Relaxed structures: W2MoO9

In W2MoO9, every W atom was replaced by Cr or Te. Each began in the structure of W2MoO9, and the atoms and the lattice relaxed within its symmetry.

W2MoO9 (Cmmm), unstable to distortion according to a learned potential, relaxed in PBE (Quantum ESPRESSO):
{"group": "Cmmm", "cell": {"a": 7.438, "b": 12.867, "c": 3.82}, "sites": [["Mo", "2b", 0, 0.5, 0], ["O", "2c", 0, 0.5, 0.5], ["O", "4f", 0.25, 0.25, 0.5], ["O", "4i", 0, 0.2145, 0], ["O", "8p", 0.1775, 0.3926, 0], ["W", "4e", 0.25, 0.25, 0]]}

Te2MoO9 (Cmmm), unstable to distortion according to a learned potential, relaxed in PBE (Quantum ESPRESSO):
{"group": "Cmmm", "cell": {"a": 7.353, "b": 12.861, "c": 3.84}, "sites": [["Mo", "2b", 0, 0.5, 0], ["O", "2c", 0, 0.5, 0.5], ["O", "4f", 0.25, 0.25, 0.5], ["O", "4i", 0, 0.1961, 0], ["O", "8p", 0.1837, 0.3958, 0], ["Te", "4e", 0.25, 0.25, 0]]}
